Relaxed structures: YCuO2

In YCuO2, one O atom in 16 was replaced by H, As or Br. All runs used one cell of 32 atoms, in which the atoms and the lattice relaxed.

H substituting for O in YCuO2 (P63/mmc), 1 in 16, relaxed in r2SCAN:
{"group": "P3m1", "cell": {"a": 7.116, "c": 11.131}, "sites": [["Cu", "1a", 0, 0, 0.2367], ["Cu", "1c", "2/3", "1/3", 0.7482], ["Cu", "3d", 0.0099, 0.5049, 0.2488], ["Cu", "3d", 0.1596, 0.3192, 0.7532], ["H", "1a", 0, 0, 0.1003], ["O", "1a", 0, 0, 0.4018], ["O", "1c", "2/3", "1/3", 0.5861], ["O", "1c", "2/3", "1/3", 0.912], ["O", "3d", 0.0054, 0.5027, 0.0865], ["O", "3d", 0.0089, 0.5044, 0.4109], ["O", "3d", 0.158, 0.3161, 0.9163], ["O", "3d", 0.162, 0.324, 0.5909], ["Y", "1b", "1/3", "2/3", 0.5121], ["Y", "1b", "1/3", "2/3", 0.9911], ["Y", "3d", 0.3321, 0.1661, 0.4941], ["Y", "3d", 0.3419, 0.1709, 0.0031]]}

H substituting for O in YCuO2 (P63/mmc), 1 in 16, relaxed in PBEsol:
{"group": "P3m1", "cell": {"a": 7.076, "c": 11.053}, "sites": [["Cu", "1a", 0, 0, 0.2362], ["Cu", "1c", "2/3", "1/3", 0.7483], ["Cu", "3d", 0.0112, 0.5056, 0.2489], ["Cu", "3d", 0.1575, 0.3149, 0.7533], ["H", "1a", 0, 0, 0.0984], ["O", "1a", 0, 0, 0.4015], ["O", "1c", "2/3", "1/3", 0.5856], ["O", "1c", "2/3", "1/3", 0.9125], ["O", "3d", 0.0064, 0.5032, 0.0862], ["O", "3d", 0.0102, 0.5051, 0.4115], ["O", "3d", 0.1578, 0.3155, 0.9167], ["O", "3d", 0.1614, 0.3228, 0.5907], ["Y", "1b", "1/3", "2/3", 0.514], ["Y", "1b", "1/3", "2/3", 0.9901], ["Y", "3d", 0.3322, 0.1661, 0.4935], ["Y", "3d", 0.3418, 0.1709, 0.0038]]}

As substituting for O in YCuO2 (P63/mmc), 1 in 16, spin-polarized, relaxed in r2SCAN:
32
Lattice="7.08 0.0029 -0.2149 -3.5374 6.1334 0.2437 -0.3502 0.2562 11.3564" pbc="T T T"
Y -1.602 2.942 0.235
Y 0.17 6.013 0.164
O 3.689 1.918 0.938
O 2.016 4.95 0.967
O -1.614 5.005 1.155
As 0.558 1.652 2.027
Cu 3.444 2.212 2.743
Cu 1.789 5.138 2.775
Cu -1.964 5.141 2.964
Cu -1.088 2.707 3.146
O 3.256 2.348 4.568
O 1.436 5.354 4.561
O -2.123 5.27 4.796
O -0.477 2.386 4.95
Y 6.741 0.261 5.352
Y 3.225 0.226 5.462
Y 1.422 3.308 5.612
Y 4.967 3.315 5.83
O 4.969 1.138 6.596
O 1.508 1.212 6.577
O 3.14 4.375 6.681
O -0.236 4.395 6.841
Cu 5.028 1.15 8.4
Cu 1.555 1.186 8.386
Cu 3.247 4.296 8.462
Cu -0.215 4.326 8.643
O 1.585 1.171 10.201
O 5.107 1.232 10.215
O 3.413 4.187 10.251
O -0.246 4.206 10.457
Y 1.646 3.22 11.185
Y -3.707 6.207 11.379

Br substituting for O in YCuO2 (P63/mmc), 1 in 16, spin-polarized, relaxed in r2SCAN:
32
Lattice="7.1308 0 0 -3.5654 6.1851 0.1883 0 0.3523 11.2679" pbc="T T T"
Y 1.843 2.939 0.116
Y 5.276 2.939 0.116
Y -0.006 5.968 0.327
O -1.954 4.998 1.005
O 1.942 4.998 1.005
O 3.559 1.858 1.117
Br -0.006 1.402 1.84
Cu 3.559 2.208 2.895
Cu -1.748 5.128 2.88
Cu 1.736 5.128 2.88
Cu -0.006 3.499 3.137
O 3.559 2.408 4.682
O -1.828 5.495 4.71
O 1.816 5.495 4.71
O -0.006 2.424 4.771
Y 3.559 0.282 5.546
Y -0.006 0.334 5.576
Y -1.782 3.403 5.723
Y 1.77 3.403 5.723
O 1.814 1.285 6.661
O 5.305 1.285 6.661
O 3.559 4.42 6.724
O -0.006 4.441 6.818
Cu 1.854 1.323 8.46
Cu 5.265 1.323 8.46
Cu 3.559 4.224 8.486
Cu -0.006 4.325 8.633
O 1.824 1.303 10.275
O 5.295 1.303 10.275
O 3.559 4.158 10.282
O -0.006 4.227 10.469
Y 3.559 6.256 10.993

Br substituting for O in YCuO2 (P63/mmc), 1 in 16, spin-polarized, relaxed in PBEsol:
32
Lattice="7.0746 0 0 -3.5373 6.1534 0.1818 0 0.3415 11.1719" pbc="T T T"
Y 1.818 2.93 0.161
Y 5.245 2.93 0.161
Y -0.006 5.952 0.287
O -1.939 5.003 0.986
O 1.927 5.003 0.986
O 3.531 1.834 1.12
Br -0.006 1.327 1.837
Cu -1.729 5.09 2.844
Cu 1.717 5.09 2.844
Cu 3.531 2.21 2.879
Cu -0.006 3.415 3.044
O -0.006 2.405 4.715
O 3.531 2.393 4.656
O -1.8 5.458 4.659
O 1.788 5.458 4.659
Y -0.006 0.326 5.521
Y 3.531 0.278 5.511
Y -1.763 3.384 5.67
Y 1.751 3.384 5.67
O 1.789 1.275 6.594
O 5.274 1.275 6.594
O 3.531 4.401 6.665
O -0.006 4.414 6.758
Cu 1.842 1.346 8.385
Cu 5.22 1.346 8.385
Cu 3.531 4.159 8.421
Cu -0.006 4.274 8.563
O 1.81 1.312 10.19
O 5.252 1.312 10.19
O 3.531 4.111 10.214
O -0.006 4.194 10.388
Y 3.531 6.221 10.855
